Relaxed structures: Ag3Cu2

Films of Ag3Cu2 were cut with (11-20) or (10-11) faces. Each has the bulk's composition, and bare surfaces. Indices refer to the conventional cell of the ordered crystal (R-3m). On the cubic axes of the simpler crystal in which Cu and Ag aren't told apart, (11-20) is of the type {110} and (10-11) is of the type {733}. The in-plane lattice was held at the bulk's, and all atoms relaxed.

Ag3Cu2 (R-3m), relaxed in PBEsol:
{"group": "R-3m", "cell": {"a": 2.782, "c": 32.901}, "sites": [["Ag", "3a", 0, 0, 0], ["Ag", "6c", 0, 0, 0.4063], ["Cu", "6c", 0, 0, 0.1951]]}

Ag3Cu2 (R-3m), relaxed in r2SCAN+D4:
{"group": "R-3m", "cell": {"a": 2.797, "c": 32.991}, "sites": [["Ag", "3a", 0, 0, 0], ["Ag", "6c", 0, 0, 0.4068], ["Cu", "6c", 0, 0, 0.1948]]}

The (11-20) surface of Ag3Cu2 (R-3m), 11.1 Å film, relaxed in r2SCAN:
40
Lattice="11.1669 -0.0047 0 -0.7055 4.8171 0 0 0 22.7365" pbc="T T F"
Ag -0.353 2.409 6.26
Ag 8.553 0.356 6.406
Ag 1.908 4.457 6.406
Cu 4.436 1.478 7.068
Cu 6.025 3.335 7.068
Ag 0 0 7.601
Ag 2.045 2.052 7.714
Ag 8.416 2.761 7.714
Cu 6.469 0.899 8.146
Cu 3.993 3.914 8.146
Ag 8.752 0.32 9.227
Ag -0.353 2.409 9.173
Ag 1.709 4.492 9.227
Cu 4.398 1.498 9.487
Cu 6.063 3.314 9.487
Ag 0 0 10.63
Ag 2.087 2.089 10.641
Ag 8.375 2.723 10.641
Cu 6.454 0.866 10.722
Cu 4.008 3.946 10.722
Cu 4.36 1.538 12.014
Cu 6.101 3.274 12.014
Ag 8.727 0.315 12.096
Ag -0.353 2.409 12.107
Ag 1.734 4.498 12.096
Cu 6.416 0.905 13.25
Cu 4.045 3.907 13.25
Ag 2.062 2.084 13.51
Ag 8.4 2.729 13.51
Ag 0 0 13.564
Cu 4.345 1.505 14.59
Cu 6.116 3.307 14.59
Ag 8.769 0.352 15.022
Ag 1.692 4.46 15.022
Ag -0.353 2.409 15.135
Cu 6.378 0.926 15.668
Cu 4.083 3.886 15.668
Ag 2.261 2.048 16.33
Ag 8.201 2.764 16.33
Ag 0 0 16.477

The (11-20) surface of Ag3Cu2 (R-3m), 11.1 Å film, relaxed in PBEsol:
40
Lattice="11.084 0.0001 0 -0.6982 4.7672 0 0 0 22.7365" pbc="T T F"
Ag -0.349 2.384 6.334
Ag 8.521 0.372 6.464
Ag 1.865 4.395 6.464
Cu 4.396 1.458 7.068
Cu 5.989 3.309 7.068
Ag 0 0 7.667
Ag 2.032 2.016 7.77
Ag 8.354 2.751 7.77
Cu 6.426 0.899 8.153
Cu 3.96 3.869 8.153
Ag -0.349 2.384 9.204
Ag 8.689 0.339 9.255
Ag 1.697 4.428 9.255
Cu 4.353 1.484 9.486
Cu 6.033 3.283 9.486
Ag 0 0 10.639
Cu 6.41 0.87 10.723
Ag 2.066 2.05 10.651
Ag 8.32 2.718 10.651
Cu 3.975 3.897 10.723
Cu 4.325 1.514 12.014
Cu 6.061 3.253 12.014
Ag 8.669 0.334 12.085
Ag -0.349 2.384 12.098
Ag 1.717 4.433 12.085
Cu 6.382 0.9 13.251
Cu 4.004 3.868 13.251
Ag 0 0 13.533
Ag 2.046 2.044 13.482
Ag 8.34 2.723 13.482
Cu 4.309 1.485 14.583
Cu 6.077 3.282 14.583
Ag 8.703 0.368 14.966
Ag 1.683 4.4 14.966
Ag -0.349 2.384 15.07
Cu 6.338 0.925 15.669
Cu 4.047 3.842 15.669
Ag 2.214 2.012 16.273
Ag 8.172 2.756 16.273
Ag 0 0 16.402

The (11-20) surface of Ag3Cu2 (R-3m), 11.1 Å film, relaxed in r2SCAN+D4:
40
Lattice="11.1149 -0.0043 0 -0.702 4.7934 0 0 0 22.7365" pbc="T T F"
Ag -0.351 2.397 6.268
Ag 8.514 0.359 6.414
Ag 1.899 4.43 6.414
Cu 4.419 1.466 7.073
Cu 5.994 3.324 7.073
Ag 0 0 7.617
Ag 2.037 2.039 7.731
Ag 8.376 2.75 7.731
Cu 6.44 0.897 8.162
Cu 3.973 3.893 8.162
Ag 8.714 0.321 9.236
Ag -0.351 2.397 9.182
Ag 1.699 4.468 9.236
Cu 4.374 1.493 9.492
Cu 6.039 3.296 9.492
Ag 0 0 10.633
Ag 2.075 2.078 10.644
Ag 8.338 2.711 10.644
Cu 6.425 0.863 10.725
Cu 3.988 3.926 10.725
Cu 4.339 1.53 12.011
Cu 6.074 3.259 12.011
Ag 8.689 0.314 12.092
Ag -0.351 2.397 12.103
Ag 1.724 4.475 12.092
Cu 6.39 0.9 13.245
Cu 4.023 3.889 13.245
Ag 2.05 2.072 13.501
Ag 8.363 2.717 13.501
Ag 0 0 13.555
Cu 4.324 1.496 14.575
Cu 6.089 3.293 14.575
Ag 8.727 0.354 15.006
Ag 1.686 4.436 15.006
Ag -0.351 2.397 15.119
Cu 6.345 0.927 15.663
Cu 4.068 3.862 15.663
Ag 2.25 2.033 16.323
Ag 8.163 2.756 16.323
Ag 0 0 16.469

The (10-11) surface of Ag3Cu2 (R-3m), 12.0 Å film, relaxed in r2SCAN:
25
Lattice="11.1669 -0.0041 0 -0.3527 2.7886 0 0 0 24.5636" pbc="T T F"
Ag 8.184 2.452 6.458
Ag 10.797 1.366 7.225
Cu 4.556 0.576 7.635
Ag 2.106 0.266 8.269
Cu 6.168 2.197 8.352
Ag 8.454 1.069 8.856
Cu 4.022 1.925 9.63
Ag 10.546 2.751 9.783
Cu 6.072 0.768 10.487
Ag 1.779 1.642 10.849
Ag 8.009 2.43 11.264
Cu 4.031 0.51 11.864
Ag 10.463 1.323 12.282
Cu 5.728 2.141 12.7
Ag 1.75 0.221 13.3
Ag 7.98 1.009 13.714
Cu 3.687 1.883 14.076
Ag 10.027 2.685 14.781
Cu 5.737 0.726 14.933
Ag 1.305 1.582 15.707
Cu 3.591 0.454 16.212
Ag 7.653 2.385 16.294
Cu 5.203 2.075 16.929
Ag 10.129 1.281 17.339
Ag 1.575 0.199 18.106

The (10-11) surface of Ag3Cu2 (R-3m), 12.0 Å film, relaxed in PBEsol:
25
Lattice="11.084 0.0001 0 -0.3491 2.7597 0 0 0 24.5636" pbc="T T F"
Ag 8.142 2.432 6.52
Ag 10.705 1.354 7.292
Cu 4.491 0.568 7.62
Ag 2.072 0.262 8.314
Cu 6.11 2.175 8.34
Ag 8.374 1.059 8.898
Cu 3.978 1.905 9.624
Ag 10.451 2.724 9.812
Cu 6.033 0.763 10.488
Ag 1.752 1.624 10.852
Ag 7.956 2.408 11.286
Cu 3.993 0.505 11.857
Ag 10.386 1.314 12.282
Cu 5.694 2.122 12.707
Ag 1.732 0.219 13.278
Ag 7.935 1.004 13.712
Cu 3.655 1.864 14.076
Ag 9.972 2.663 14.752
Cu 5.71 0.722 14.939
Ag 1.313 1.568 15.666
Cu 3.578 0.453 16.224
Ag 7.616 2.365 16.249
Cu 5.197 2.059 16.943
Ag 10.066 1.273 17.271
Ag 1.546 0.196 18.044

The (10-11) surface of Ag3Cu2 (R-3m), 12.0 Å film, relaxed in r2SCAN+D4:
25
Lattice="11.1149 -0.0037 0 -0.351 2.7749 0 0 0 24.5636" pbc="T T F"
Ag 8.121 2.437 6.475
Ag 10.738 1.358 7.237
Cu 4.529 0.573 7.627
Ag 2.092 0.265 8.279
Cu 6.132 2.185 8.364
Ag 8.412 1.064 8.874
Cu 4 1.916 9.631
Ag 10.495 2.737 9.793
Cu 6.044 0.765 10.496
Ag 1.769 1.633 10.851
Ag 7.974 2.418 11.273
Cu 4.011 0.507 11.862
Ag 10.414 1.317 12.282
Cu 5.703 2.131 12.702
Ag 1.74 0.22 13.29
Ag 7.944 1.005 13.713
Cu 3.669 1.874 14.068
Ag 9.983 2.672 14.77
Cu 5.714 0.723 14.932
Ag 1.302 1.574 15.69
Cu 3.581 0.453 16.2
Ag 7.621 2.374 16.285
Cu 5.185 2.065 16.937
Ag 10.09 1.276 17.326
Ag 1.592 0.201 18.088
